Relaxed structures from a DFT study of C on Dy's site in Dy2O3 (Ia-3)

They can include metastable forms and reference structures, such as a clean host or a free molecule. Learned potentials proposed many of the starting structures, and made any amorphous part.

A periodic cell (CDy31O48, charge +1), relaxed in r2SCAN:
80
Lattice="0 0 -10.5989 0 10.5989 0 10.5989 0 0" pbc="T T T"
Dy 10.592 5.267 -10.596
Dy 7.933 7.633 -10.579
Dy 2.681 3.02 -10.502
O 3.801 1.365 -9.563
O 6.785 3.901 -9.573
O 1.345 10.051 -9.623
O 1.465 6.784 -9.532
O 8.951 9.096 -9.378
O 1.074 3.855 -9.193
O 6.315 6.77 -9.233
O 4.156 9.055 -9.196
O 6.621 0.992 -9.123
O 9.362 1.709 -9.088
O 3.91 4.252 -9.118
O 9.239 6.288 -9.082
Dy 5.339 2.639 -8.317
Dy 10.468 7.929 -8.332
Dy 8.331 0.043 -8.009
Dy 7.602 5.255 -7.954
Dy 3.028 0.066 -7.912
Dy 2.294 5.335 -7.921
Dy 10.565 2.653 -7.611
Dy 5.322 7.935 -7.595
O 1.38 1.004 -6.796
O 9.223 4.27 -6.759
O 3.931 6.348 -6.781
O 6.689 9.554 -6.809
O 4.239 1.48 -6.713
O 6.342 3.775 -6.672
O 1.03 6.821 -6.671
O 9.626 9.121 -6.643
O 9.152 1.377 -6.251
O 1.518 3.959 -6.316
O 6.81 6.656 -6.346
O 3.786 9.234 -6.333
Dy 10.579 0.01 -5.276
Dy 2.659 2.333 -5.32
Dy 7.956 2.985 -5.285
Dy 0.001 5.315 -5.308
Dy 5.31 5.286 -5.299
Dy 2.653 7.591 -5.286
Dy 7.958 8.306 -5.333
Dy 5.353 10.591 -5.334
O 6.784 1.367 -4.267
O 3.817 3.903 -4.253
O 9.13 6.712 -4.222
O 1.521 9.198 -4.146
O 6.328 9.071 -3.969
O 1.125 1.503 -3.857
O 9.56 3.831 -3.917
O 4.234 6.749 -3.924
O 3.955 1.038 -3.847
O 6.684 4.259 -3.793
O 1.353 6.341 -3.755
O 9.225 9.531 -3.805
Dy 5.328 2.64 -2.993
Dy 10.531 7.93 -2.997
Dy 2.412 10.596 -2.792
Dy 2.979 5.232 -2.66
Dy 7.606 0.006 -2.644
Dy 8.283 5.315 -2.639
Dy 10.498 2.66 -2.356
Dy 5.322 7.918 -2.355
O 9.086 1.236 -1.704
O 1.391 4.113 -1.455
O 6.666 6.333 -1.516
O 3.871 9.483 -1.511
O 6.25 1.433 -1.378
O 4.236 3.759 -1.361
O 9.602 6.838 -1.343
O 3.811 6.61 -1.059
O 6.757 9.196 -1.063
O 1.012 9.387 -1.132
O 9.098 3.993 -1.034
O 1.417 0.96 -0.742
C 1.197 10.373 -0.268
Dy 7.996 2.266 -0.032
Dy 5.348 5.248 -0.025
Dy 2.799 8.155 -0.002
Dy 5.317 10.581 -0.007

A periodic cell (CDy31O48, charge -1), relaxed in r2SCAN:
80
Lattice="0 0 -10.5989 0 10.5989 0 10.5989 0 0" pbc="T T T"
Dy 2.603 8.298 -10.569
Dy 2.655 3.024 -10.499
C 0.56 1.396 -9.816
O 3.853 1.369 -9.616
O 9.848 1.475 -9.569
O 6.794 3.89 -9.613
O 1.491 6.634 -9.597
O 8.892 9.057 -9.361
O 6.325 6.748 -9.254
O 6.791 1.063 -9.152
O 1.03 3.916 -9.192
O 9.22 6.259 -9.164
O 4.318 9.126 -9.232
O 3.918 4.225 -9.101
O 1.498 9.321 -8.914
Dy 5.342 2.616 -8.326
Dy 10.563 7.971 -8.328
Dy 2.919 0.009 -8.007
Dy 2.291 5.336 -7.964
Dy 7.623 5.261 -8.004
Dy 8.291 10.515 -7.968
Dy 0.143 2.614 -7.596
Dy 5.309 7.944 -7.643
O 9.247 4.215 -6.837
O 3.939 6.339 -6.818
O 6.692 9.549 -6.824
O 1.406 1.025 -6.657
O 4.268 1.515 -6.683
O 6.358 3.78 -6.705
O 1.031 6.762 -6.69
O 9.582 9.098 -6.614
O 9.161 1.375 -6.438
O 6.806 6.64 -6.381
O 3.806 9.212 -6.377
O 1.516 3.889 -6.344
Dy 2.677 2.263 -5.256
Dy 7.959 2.962 -5.345
Dy 5.305 5.283 -5.326
Dy 10.584 5.291 -5.34
Dy 2.648 7.588 -5.35
Dy 7.948 8.252 -5.315
Dy 5.277 10.571 -5.342
Dy 10.573 10.585 -5.276
O 6.772 1.347 -4.33
O 3.81 3.913 -4.255
O 9.085 6.631 -4.295
O 1.518 9.219 -4.309
O 9.551 3.797 -3.971
O 4.237 6.768 -3.953
O 6.304 9.043 -3.991
O 3.924 0.984 -3.807
O 1.096 1.44 -3.775
O 6.673 4.218 -3.843
O 1.361 6.303 -3.83
O 9.211 9.508 -3.811
Dy 5.289 2.619 -3.02
Dy 0.001 7.921 -2.986
Dy 8.266 5.299 -2.68
Dy 2.278 10.441 -2.672
Dy 7.575 10.565 -2.707
Dy 2.98 5.282 -2.646
Dy 10.506 2.664 -2.352
Dy 5.277 7.928 -2.323
O 8.988 1.29 -1.847
O 1.403 4.162 -1.484
O 6.636 6.303 -1.546
O 1.235 8.912 -1.522
O 3.964 9.576 -1.501
O 6.268 1.471 -1.402
O 4.237 3.764 -1.376
O 9.531 6.785 -1.417
O 9.08 3.97 -1.061
O 6.791 9.189 -1.094
O 3.803 6.65 -1.049
O 0.933 1.43 -0.465
Dy 7.939 2.267 -0.168
Dy 0.001 5.317 -0.032
Dy 5.303 5.28 -0.034
Dy 7.95 7.596 -0.011
Dy 5.334 10.555 -0.01

A periodic cell (CDy31O48, charge -3), relaxed in r2SCAN:
80
Lattice="0 0 -10.5989 0 10.5989 0 10.5989 0 0" pbc="T T T"
Dy 7.927 7.609 -10.592
Dy 2.611 3.071 -10.484
Dy 2.542 8.393 -10.527
C 1.962 0.665 -10.392
O 3.998 1.502 -9.72
O 6.761 3.915 -9.594
O 1.452 6.616 -9.603
O 8.883 9.05 -9.349
O 1.002 3.875 -9.198
O 9.173 6.223 -9.158
O 6.307 6.772 -9.233
O 4.321 9.156 -9.245
O 6.656 1 -9.132
O 9.341 1.691 -9.106
O 3.901 4.282 -9.071
O 1.526 9.136 -8.638
Dy 5.335 2.624 -8.336
Dy 10.489 7.921 -8.259
Dy 2.856 0.103 -8.174
Dy 8.314 0.017 -8.016
Dy 2.253 5.336 -7.951
Dy 7.576 5.266 -7.981
Dy 10.58 2.618 -7.646
Dy 5.278 8.005 -7.631
O 1.347 1.059 -6.755
O 9.197 4.251 -6.78
O 3.905 6.353 -6.821
O 6.666 9.573 -6.8
O 4.22 1.524 -6.723
O 6.33 3.79 -6.677
O 0.976 6.726 -6.654
O 9.542 9.096 -6.607
O 6.768 6.661 -6.365
O 9.109 1.373 -6.278
O 1.497 3.923 -6.326
O 3.813 9.216 -6.336
Dy 2.616 7.616 -5.372
Dy 5.254 10.595 -5.358
Dy 2.627 2.273 -5.304
Dy 7.934 2.974 -5.301
Dy 5.263 5.293 -5.327
Dy 10.578 5.261 -5.299
Dy 7.919 8.292 -5.316
Dy 10.577 10.586 -5.307
O 6.744 1.378 -4.293
O 3.773 3.926 -4.259
O 9.043 6.621 -4.288
O 1.468 9.198 -4.329
O 4.214 6.785 -3.961
O 6.302 9.085 -3.977
O 1.062 1.45 -3.858
O 9.539 3.768 -3.912
O 3.9 1.02 -3.824
O 6.634 4.248 -3.821
O 1.344 6.308 -3.823
O 9.199 9.523 -3.812
Dy 5.257 2.628 -2.996
Dy 10.575 7.924 -3.007
Dy 7.597 0.01 -2.68
Dy 8.253 5.287 -2.651
Dy 2.303 10.433 -2.667
Dy 2.965 5.319 -2.631
Dy 10.545 2.625 -2.328
Dy 5.284 7.928 -2.335
O 9.096 1.216 -1.707
O 1.215 8.856 -1.551
O 4.002 9.527 -1.588
O 1.366 4.207 -1.493
O 6.63 6.298 -1.519
O 6.294 1.474 -1.424
O 4.234 3.822 -1.385
O 9.503 6.787 -1.407
O 9.082 3.953 -1.065
O 6.812 9.193 -1.11
O 1.65 1.233 -0.955
O 3.784 6.685 -1.034
Dy 5.31 10.576 -0.053
Dy 7.983 2.268 -0.05
Dy 5.261 5.314 -0.01
Dy 10.57 5.316 -0.028

A periodic cell (CDy31O48, charge -2, atomic moments summing to 0.6 μB), relaxed in r2SCAN:
80
Lattice="0 0 -10.5989 0 10.5989 0 10.5989 0 0" pbc="T T T"
Dy 2.695 3.136 -10.53
Dy 2.557 8.319 -10.535
C 1.828 0.619 -10.381
O 3.872 1.462 -9.669
O 6.759 3.917 -9.593
O 1.464 6.572 -9.621
O 8.896 9.063 -9.353
O 1.044 3.818 -9.214
O 9.184 6.22 -9.162
O 6.324 6.787 -9.241
O 4.31 9.155 -9.249
O 6.629 1.017 -9.123
O 9.343 1.697 -9.105
O 3.916 4.29 -9.101
O 1.567 9.094 -8.647
Dy 5.319 2.63 -8.325
Dy 10.495 7.92 -8.267
Dy 2.906 0.011 -8.042
Dy 8.311 0.024 -8.018
Dy 2.256 5.317 -7.95
Dy 7.579 5.268 -7.985
Dy 10.563 2.631 -7.631
Dy 5.296 7.994 -7.638
O 1.352 1.056 -6.769
O 9.194 4.255 -6.785
O 3.91 6.353 -6.833
O 6.668 9.573 -6.802
O 4.23 1.524 -6.7
O 6.318 3.794 -6.686
O 0.981 6.718 -6.668
O 9.545 9.1 -6.617
O 6.773 6.665 -6.369
O 3.81 9.233 -6.354
O 9.109 1.377 -6.277
O 1.49 3.923 -6.322
Dy 2.614 7.603 -5.387
Dy 5.28 0.003 -5.347
Dy 2.628 2.283 -5.301
Dy 7.921 2.982 -5.312
Dy 5.269 5.303 -5.327
Dy 10.572 5.275 -5.306
Dy 7.923 8.294 -5.314
Dy 10.566 10.587 -5.312
O 6.75 1.382 -4.286
O 3.775 3.931 -4.26
O 9.053 6.638 -4.284
O 1.479 9.195 -4.343
O 4.212 6.801 -3.962
O 6.303 9.091 -3.968
O 9.524 3.781 -3.93
O 3.904 1.016 -3.823
O 1.069 1.442 -3.843
O 6.634 4.254 -3.826
O 1.345 6.316 -3.828
O 9.205 9.527 -3.809
Dy 5.267 2.631 -3.006
Dy 10.579 7.929 -2.992
Dy 7.603 0.015 -2.67
Dy 2.966 5.328 -2.656
Dy 8.247 5.306 -2.661
Dy 2.303 10.421 -2.724
Dy 10.508 2.649 -2.363
Dy 5.274 7.956 -2.328
O 9.096 1.225 -1.706
O 1.382 4.165 -1.506
O 6.632 6.332 -1.534
O 1.23 8.882 -1.536
O 3.963 9.562 -1.541
O 6.281 1.482 -1.414
O 4.25 3.841 -1.389
O 9.524 6.78 -1.402
O 9.069 3.958 -1.08
O 6.797 9.209 -1.094
O 3.788 6.683 -1.038
O 1.577 1.185 -0.873
Dy 7.98 2.274 -0.047
Dy 5.304 5.333 -0.021
Dy 10.565 5.283 -0.024
Dy 7.95 7.623 -0.001
Dy 5.318 10.583 -0.038

A periodic cell (CDy31O48, atomic moments summing to 0.7 μB), relaxed in r2SCAN:
80
Lattice="0 0 -10.5989 0 10.5989 0 10.5989 0 0" pbc="T T T"
Dy 0.005 5.274 -10.586
Dy 7.933 7.621 -10.574
Dy 2.652 2.957 -10.524
O 6.776 3.906 -9.575
O 1.384 9.928 -9.605
O 3.832 1.363 -9.547
O 1.49 6.763 -9.547
O 8.905 9.091 -9.357
O 1.073 3.836 -9.195
O 6.319 6.758 -9.226
O 4.204 9.056 -9.214
O 6.629 0.998 -9.123
O 9.34 1.737 -9.065
O 3.9 4.23 -9.119
O 9.259 6.305 -9.072
Dy 10.512 7.995 -8.377
Dy 5.331 2.631 -8.312
Dy 2.998 0.047 -7.968
Dy 8.328 0.053 -7.999
Dy 7.614 5.256 -7.959
Dy 2.298 5.331 -7.935
Dy 10.569 2.656 -7.598
Dy 5.328 7.943 -7.601
O 1.38 1.011 -6.796
O 3.938 6.345 -6.791
O 6.689 9.561 -6.8
O 4.232 1.473 -6.71
O 6.353 3.777 -6.668
O 9.227 4.277 -6.746
O 1.034 6.836 -6.685
O 9.64 9.126 -6.649
O 3.775 9.228 -6.361
O 1.521 3.966 -6.312
O 6.822 6.657 -6.348
O 9.153 1.381 -6.235
Dy 10.594 0.01 -5.27
Dy 2.659 2.321 -5.315
Dy 7.965 2.989 -5.27
Dy 0.006 5.333 -5.301
Dy 5.314 5.289 -5.303
Dy 2.65 7.6 -5.291
Dy 7.973 8.31 -5.33
Dy 5.326 10.587 -5.332
O 6.77 1.367 -4.277
O 3.819 3.91 -4.257
O 9.136 6.72 -4.212
O 1.524 9.207 -4.163
O 6.331 9.066 -3.975
O 1.117 1.504 -3.862
O 9.577 3.834 -3.906
O 4.239 6.753 -3.933
O 3.945 1.039 -3.834
O 6.687 4.261 -3.789
O 1.356 6.357 -3.751
O 9.228 9.54 -3.803
Dy 5.318 2.636 -2.993
Dy 10.555 7.971 -2.952
Dy 7.6 0.006 -2.652
Dy 2.977 5.241 -2.653
Dy 2.388 10.594 -2.716
Dy 8.299 5.318 -2.631
Dy 5.327 7.912 -2.351
Dy 10.519 2.64 -2.334
O 9.054 1.26 -1.725
O 1.392 4.128 -1.455
O 6.664 6.317 -1.506
O 3.928 9.49 -1.532
O 6.247 1.438 -1.381
O 4.225 3.753 -1.36
O 9.594 6.827 -1.336
O 1.037 9.324 -1.206
O 3.803 6.622 -1.068
O 6.777 9.191 -1.068
O 9.107 3.994 -1.022
O 1.488 0.946 -0.752
C 0.956 10.369 -0.257
Dy 7.993 2.272 -0.031
Dy 5.317 5.252 -0.016
Dy 2.754 8.228 -0.026
Dy 5.325 10.573 -0.007

A periodic cell (CDy31O48, charge -5), relaxed in r2SCAN:
80
Lattice="0 0 -10.5989 0 10.5989 0 10.5989 0 0" pbc="T T T"
Dy 2.666 2.871 -10.56
Dy 5.256 5.281 -10.578
Dy 2.545 8.415 -10.577
O 6.806 3.93 -9.552
O 1.471 6.607 -9.593
O 8.895 9.046 -9.353
O 4.04 1.548 -9.288
O 4.306 9.169 -9.261
O 6.658 1.014 -9.165
O 1.029 3.795 -9.204
O 6.32 6.777 -9.222
O 9.343 1.685 -9.105
O 9.198 6.224 -9.147
O 3.968 4.288 -9.03
O 1.516 9.188 -8.711
Dy 10.524 7.931 -8.28
Dy 5.422 2.644 -8.228
Dy 2.907 0.084 -8.109
Dy 8.284 0.018 -8.047
Dy 2.285 5.288 -7.991
Dy 7.603 5.296 -7.964
Dy 5.276 8.021 -7.655
Dy 10.557 2.63 -7.638
O 1.35 1.072 -6.798
O 9.207 4.253 -6.769
O 3.917 6.357 -6.823
O 6.651 9.584 -6.795
O 0.993 6.725 -6.67
O 4.28 1.548 -6.58
O 6.392 3.848 -6.595
O 9.541 9.092 -6.626
O 6.764 6.687 -6.364
O 3.797 9.227 -6.364
O 9.078 1.372 -6.288
O 1.5 3.929 -6.334
Dy 2.607 7.615 -5.363
Dy 2.618 2.281 -5.291
Dy 5.27 5.311 -5.302
Dy 10.594 5.259 -5.297
Dy 7.926 8.302 -5.326
Dy 5.228 10.582 -5.305
Dy 10.583 10.59 -5.305
Dy 7.946 2.97 -5.245
O 1.426 9.176 -4.375
O 6.72 1.369 -4.281
O 3.758 3.943 -4.253
O 9.037 6.62 -4.3
O 1.007 1.492 -3.954
O 4.215 6.782 -3.96
O 6.309 9.05 -3.984
O 9.54 3.795 -3.914
O 3.873 1.027 -3.811
O 6.629 4.255 -3.783
O 1.355 6.309 -3.842
O 9.176 9.542 -3.818
Dy 5.22 2.619 -2.99
Dy 10.577 7.934 -3.039
Dy 2.958 5.323 -2.599
Dy 8.284 5.266 -2.625
Dy 7.544 10.587 -2.645
Dy 2.284 10.531 -2.512
Dy 10.572 2.563 -2.281
Dy 5.326 7.88 -2.328
O 8.989 1.241 -1.742
O 4.014 9.381 -1.688
O 1.198 8.775 -1.573
O 1.356 4.259 -1.528
O 6.662 6.252 -1.476
O 6.24 1.485 -1.419
O 4.247 3.816 -1.378
O 9.513 6.774 -1.405
O 1.304 1.322 -1.1
O 6.788 9.18 -1.103
O 9.088 3.946 -1.03
O 3.804 6.651 -1.009
C 2.4 0.686 -0.311
Dy 4.96 0.147 -0.149
Dy 7.951 2.244 -0.044
Dy 0.011 5.275 -0.025
Dy 7.924 7.62 -0.003

A periodic cell (CDy31O48, charge -4, atomic moments summing to 0.7 μB), relaxed in r2SCAN:
80
Lattice="0 0 -10.5989 0 10.5989 0 10.5989 0 0" pbc="T T T"
Dy 5.261 5.276 -10.591
Dy 7.929 7.611 -10.595
Dy 2.559 8.375 -10.564
Dy 2.634 2.921 -10.503
O 6.792 3.916 -9.566
O 1.475 6.601 -9.597
O 4.074 1.516 -9.447
O 8.894 9.046 -9.349
O 4.309 9.17 -9.262
O 6.682 0.987 -9.17
O 1.038 3.818 -9.204
O 6.308 6.771 -9.228
O 9.348 1.696 -9.103
O 3.934 4.26 -9.052
O 9.194 6.228 -9.149
O 1.54 9.174 -8.72
Dy 5.403 2.627 -8.264
Dy 10.529 7.936 -8.285
Dy 2.89 0.109 -8.151
Dy 8.313 0.02 -8.032
Dy 2.282 5.304 -7.968
Dy 7.594 5.285 -7.971
Dy 10.57 2.625 -7.637
Dy 5.277 8.02 -7.644
O 1.359 1.065 -6.786
O 9.207 4.253 -6.779
O 3.916 6.362 -6.823
O 6.656 9.591 -6.794
O 0.997 6.738 -6.666
O 4.255 1.533 -6.635
O 6.373 3.832 -6.625
O 9.556 9.094 -6.622
O 6.766 6.685 -6.37
O 3.795 9.23 -6.364
O 9.105 1.375 -6.278
O 1.499 3.929 -6.327
Dy 2.612 7.628 -5.357
Dy 2.621 2.277 -5.288
Dy 7.945 2.974 -5.272
Dy 5.269 5.311 -5.314
Dy 10.587 5.271 -5.305
Dy 7.927 8.305 -5.328
Dy 5.225 10.583 -5.316
Dy 10.596 10.589 -5.299
O 6.725 1.373 -4.293
O 3.769 3.938 -4.259
O 9.042 6.632 -4.298
O 1.461 9.202 -4.315
O 4.213 6.784 -3.961
O 6.307 9.06 -3.98
O 1.026 1.484 -3.926
O 9.533 3.804 -3.925
O 3.873 1.028 -3.779
O 6.634 4.258 -3.802
O 1.351 6.307 -3.835
O 9.187 9.537 -3.818
Dy 5.244 2.633 -3.004
Dy 10.578 7.929 -3.025
Dy 7.561 10.595 -2.668
Dy 2.958 5.309 -2.612
Dy 8.272 5.284 -2.64
Dy 2.259 10.508 -2.508
Dy 10.547 2.602 -2.315
Dy 5.308 7.892 -2.336
O 9.008 1.249 -1.754
O 4.017 9.43 -1.65
O 1.206 8.784 -1.552
O 1.368 4.232 -1.504
O 6.648 6.269 -1.489
O 6.249 1.483 -1.425
O 4.231 3.786 -1.375
O 9.511 6.779 -1.404
O 1.276 1.325 -1.064
O 6.79 9.198 -1.087
O 9.084 3.957 -1.048
O 3.8 6.646 -1.02
Dy 5.17 0.048 -0.093
C 2.095 0.669 -0.129
Dy 7.976 2.253 -0.05
Dy 10.597 5.287 -0.027

A periodic cell (CDy31O48, charge +1), relaxed in r2SCAN:
80
Lattice="0 0 -10.5989 0 10.5989 0 10.5989 0 0" pbc="T T T"
Dy 5.312 5.278 -10.567
Dy 7.956 7.588 -10.576
O 9.199 9.233 -9.566
O 6.821 3.93 -9.54
O 1.518 6.769 -9.532
O 4.412 8.942 -9.381
O 9.553 1.515 -9.278
O 1.012 3.874 -9.266
O 6.386 6.752 -9.217
O 6.606 1.048 -9.107
O 2.797 1.116 -9.067
O 3.913 4.102 -9.105
O 9.274 6.37 -9.078
O 1.489 9.892 -8.89
C 1.965 0.413 -8.389
Dy 0.012 7.917 -8.257
Dy 5.353 2.665 -8.166
Dy 8.319 0.003 -7.964
Dy 2.328 5.293 -7.955
Dy 7.62 5.334 -7.943
Dy 10.556 2.74 -7.672
Dy 5.26 8.007 -7.591
O 1.486 0.834 -7.248
O 9.258 4.268 -6.81
O 3.938 6.273 -6.812
O 6.731 9.568 -6.822
O 6.42 3.827 -6.688
O 1.055 6.759 -6.675
O 9.571 9.099 -6.694
O 4.431 1.677 -6.508
O 9.217 1.373 -6.384
O 1.503 3.849 -6.401
O 6.801 6.679 -6.334
O 3.981 9.065 -6.123
Dy 5.287 10.589 -5.363
Dy 2.771 2.335 -5.313
Dy 7.982 2.971 -5.296
Dy 0.033 5.288 -5.29
Dy 5.332 5.301 -5.302
Dy 2.702 7.581 -5.295
Dy 7.947 8.281 -5.313
Dy 0.008 10.518 -5.287
O 9.142 6.674 -4.262
O 1.501 9.191 -4.251
O 6.859 1.371 -4.24
O 3.814 3.911 -4.248
O 1.071 1.474 -4.047
O 9.566 3.804 -3.944
O 4.284 6.735 -3.902
O 6.412 9.084 -3.905
O 3.951 1.044 -3.784
O 6.695 4.236 -3.813
O 1.384 6.302 -3.762
O 9.283 9.573 -3.83
Dy 5.326 2.62 -2.986
Dy 0.031 7.928 -2.982
Dy 8.293 5.306 -2.665
Dy 2.347 10.584 -2.697
Dy 7.618 10.593 -2.692
Dy 3.023 5.274 -2.644
Dy 0.017 2.657 -2.372
Dy 5.331 7.916 -2.345
O 9.246 1.061 -1.541
O 1.388 4.234 -1.471
O 6.677 6.324 -1.479
O 3.971 9.556 -1.53
O 6.347 1.457 -1.365
O 9.543 6.811 -1.375
O 4.245 3.748 -1.34
O 1.071 9.104 -1.321
O 1.51 1.373 -1.12
O 9.13 3.932 -1.069
O 3.811 6.656 -1.039
O 6.833 9.219 -1.019
Dy 10.55 0.041 -0.123
Dy 7.923 2.337 -0.019
Dy 2.557 2.999 -0.021
Dy 0.005 5.347 -0.034
Dy 2.768 8.28 -0.016
Dy 5.395 10.446 -0.006

A periodic cell (CDy31O48, charge -1), relaxed in r2SCAN:
80
Lattice="0 0 -10.5989 0 10.5989 0 10.5989 0 0" pbc="T T T"
Dy 0.038 0.142 -10.585
Dy 5.305 5.316 -10.57
Dy 7.957 7.624 -10.581
Dy 2.75 8.276 -10.595
Dy 5.285 10.562 -10.536
O 4.006 1.519 -9.82
O 6.777 3.921 -9.571
O 1.495 6.753 -9.527
O 9.216 9.243 -9.535
O 4.395 8.9 -9.37
O 9.437 1.57 -9.253
O 1.027 3.856 -9.256
O 6.405 6.766 -9.209
O 6.693 1.009 -9.093
O 3.908 4.285 -9.107
O 9.255 6.332 -9.089
O 1.433 9.717 -8.688
C 1.35 0.38 -8.356
Dy 5.248 2.574 -8.319
Dy 10.574 7.878 -8.233
Dy 2.31 5.293 -7.956
Dy 7.596 5.282 -7.956
Dy 8.308 10.598 -7.958
Dy 0.003 2.657 -7.704
Dy 5.254 8.003 -7.584
O 1.375 0.663 -7.081
O 9.274 4.237 -6.836
O 3.915 6.294 -6.795
O 6.724 9.557 -6.808
O 6.403 3.814 -6.694
O 1.035 6.74 -6.652
O 9.556 9.062 -6.651
O 4.39 1.668 -6.538
O 9.203 1.351 -6.364
O 1.509 3.822 -6.397
O 6.801 6.661 -6.334
O 4.007 9.055 -6.082
Dy 5.291 0.008 -5.366
Dy 2.76 2.31 -5.308
Dy 7.963 2.965 -5.331
Dy 0.024 5.259 -5.29
Dy 5.317 5.27 -5.333
Dy 2.694 7.59 -5.286
Dy 7.931 8.266 -5.295
Dy 10.585 10.509 -5.249
O 3.799 3.9 -4.263
O 9.139 6.658 -4.251
O 6.859 1.37 -4.249
O 1.495 9.191 -4.207
O 1.057 1.47 -4.027
O 9.55 3.791 -3.948
O 4.287 6.738 -3.909
O 6.4 9.103 -3.911
O 3.948 1.047 -3.776
O 6.688 4.24 -3.82
O 1.373 6.314 -3.775
O 9.267 9.533 -3.793
Dy 5.335 2.624 -2.978
Dy 0.03 7.931 -2.946
Dy 8.286 5.297 -2.659
Dy 2.341 10.588 -2.654
Dy 3.024 5.287 -2.649
Dy 7.624 10.59 -2.644
Dy 0.019 2.658 -2.354
Dy 5.331 7.955 -2.329
O 9.276 1.053 -1.493
O 1.368 4.267 -1.528
O 6.687 6.344 -1.487
O 3.939 9.53 -1.536
O 6.379 1.462 -1.402
O 4.284 3.835 -1.393
O 9.546 6.799 -1.365
O 1.055 9.139 -1.274
O 1.506 1.404 -1.129
O 9.123 3.933 -1.069
O 6.849 9.209 -1.059
O 3.791 6.679 -1.044
Dy 7.899 2.329 -0.028
Dy 2.679 2.977 -0.006
Dy 0.016 5.316 -0.03

A periodic cell (CDy31O48, charge -3), relaxed in r2SCAN:
80
Lattice="0 0 -10.5989 0 10.5989 0 10.5989 0 0" pbc="T T T"
Dy 0.02 5.329 -10.588
Dy 5.298 5.374 -10.554
Dy 7.993 7.64 -10.568
Dy 2.692 8.369 -10.522
Dy 5.289 10.581 -10.538
Dy 0.075 0.193 -10.406
O 4.006 1.548 -9.813
O 6.772 3.964 -9.573
O 9.188 9.272 -9.565
O 1.516 6.731 -9.535
O 4.465 8.88 -9.392
O 9.359 1.716 -9.294
O 1.065 3.808 -9.254
O 6.441 6.779 -9.199
O 6.696 1.017 -9.094
O 3.919 4.311 -9.102
O 9.292 6.38 -9.083
O 1.524 9.736 -8.908
Dy 5.274 2.587 -8.319
Dy 0.072 8.08 -8.194
Dy 8.352 -0.001 -7.952
Dy 2.29 5.301 -7.952
Dy 7.653 5.299 -7.952
C 0.776 10.597 -7.949
Dy 0.068 2.521 -7.709
Dy 5.273 8.011 -7.584
O 1.522 0.87 -6.994
O 9.293 4.22 -6.82
O 3.919 6.287 -6.801
O 6.695 9.582 -6.812
O 6.44 3.821 -6.703
O 1.062 6.79 -6.649
O 9.357 8.883 -6.609
O 4.465 1.718 -6.51
O 1.516 3.868 -6.371
O 9.188 1.326 -6.338
O 6.773 6.635 -6.331
O 4.005 9.052 -6.09
Dy 0.077 10.403 -5.497
Dy 5.29 0.016 -5.366
Dy 2.693 2.232 -5.38
Dy 7.993 2.96 -5.337
Dy 5.298 5.228 -5.348
Dy 0.022 5.269 -5.313
Dy 2.714 7.574 -5.276
Dy 7.873 8.229 -5.236
O 3.767 3.887 -4.27
O 6.852 1.38 -4.245
O 9.122 6.639 -4.233
O 1.512 9.169 -4.231
O 1.026 1.441 -4.01
O 9.556 3.803 -3.94
O 4.315 6.73 -3.901
O 6.342 9.142 -3.876
O 3.91 1.028 -3.789
O 6.682 4.235 -3.822
O 1.376 6.321 -3.779
O 9.261 9.514 -3.818
Dy 5.299 2.612 -3.016
Dy 0.018 7.966 -2.953
Dy 2.273 0.001 -2.652
Dy 7.66 -0.001 -2.652
Dy 3.02 5.299 -2.652
Dy 8.285 5.3 -2.652
Dy 0.019 2.633 -2.35
Dy 5.301 7.987 -2.287
O 9.26 1.086 -1.486
O 1.375 4.279 -1.524
O 6.682 6.363 -1.483
O 3.91 9.571 -1.517
O 6.342 1.457 -1.428
O 4.315 3.87 -1.401
O 9.556 6.795 -1.363
O 1.026 9.158 -1.295
O 1.51 1.43 -1.072
O 9.121 3.96 -1.072
O 6.852 9.22 -1.06
O 3.766 6.714 -1.034
Dy 7.874 2.369 -0.066
Dy 2.714 3.023 -0.029

A periodic cell (CDy31O48, charge -2, atomic moments summing to 0.6 μB), relaxed in r2SCAN:
80
Lattice="0 0 -10.5989 0 10.5989 0 10.5989 0 0" pbc="T T T"
Dy 5.285 5.341 -10.569
Dy 7.959 7.625 -10.585
Dy 0.045 0.173 -10.479
Dy 2.724 8.318 -10.549
Dy 5.286 10.566 -10.541
O 4.014 1.533 -9.838
O 6.754 3.941 -9.582
O 1.496 6.736 -9.538
O 9.178 9.248 -9.546
O 4.442 8.882 -9.384
O 9.355 1.684 -9.295
O 1.034 3.847 -9.261
O 6.418 6.761 -9.209
O 6.682 1.012 -9.103
O 3.905 4.291 -9.111
O 9.262 6.345 -9.099
O 1.473 9.666 -8.703
C 1.099 0.326 -8.281
Dy 5.25 2.574 -8.329
Dy 0 7.925 -8.244
Dy 8.328 0.022 -7.972
Dy 2.296 5.284 -7.958
Dy 7.617 5.271 -7.962
Dy 0.043 2.551 -7.731
Dy 5.268 7.999 -7.586
O 1.432 0.687 -6.972
O 9.28 4.224 -6.833
O 3.915 6.29 -6.804
O 6.737 9.56 -6.817
O 6.409 3.817 -6.706
O 1.035 6.742 -6.66
O 9.548 9.046 -6.645
O 4.438 1.676 -6.531
O 9.182 1.345 -6.352
O 1.517 3.819 -6.398
O 6.804 6.65 -6.337
O 4.035 9.035 -6.07
Dy 5.304 0.003 -5.369
Dy 2.736 2.249 -5.357
Dy 7.971 2.966 -5.343
Dy 0.026 5.242 -5.311
Dy 5.303 5.252 -5.346
Dy 2.69 7.589 -5.296
Dy 7.94 8.263 -5.298
Dy 0.01 10.514 -5.282
O 3.776 3.882 -4.282
O 9.141 6.653 -4.259
O 6.86 1.368 -4.249
O 1.502 9.185 -4.201
O 1.042 1.466 -4.007
O 9.545 3.792 -3.949
O 4.286 6.729 -3.915
O 6.4 9.097 -3.912
O 3.932 1.026 -3.789
O 6.677 4.238 -3.826
O 1.375 6.314 -3.783
O 9.267 9.524 -3.795
Dy 5.311 2.615 -3.006
Dy 0.031 7.939 -2.946
Dy 3.018 5.283 -2.657
Dy 8.278 5.306 -2.674
Dy 2.315 10.591 -2.635
Dy 7.633 10.587 -2.643
Dy 0.007 2.649 -2.345
Dy 5.311 7.964 -2.327
O 9.259 1.068 -1.488
O 1.363 4.27 -1.53
O 6.672 6.349 -1.496
O 3.924 9.537 -1.527
O 6.347 1.447 -1.429
O 4.291 3.844 -1.404
O 9.541 6.797 -1.373
O 1.043 9.15 -1.267
O 1.497 1.415 -1.112
O 9.107 3.953 -1.087
O 6.84 9.205 -1.068
O 3.765 6.696 -1.045
Dy 7.863 2.362 -0.067
Dy 2.678 2.983 -0.011
Dy 0.01 5.311 -0.021
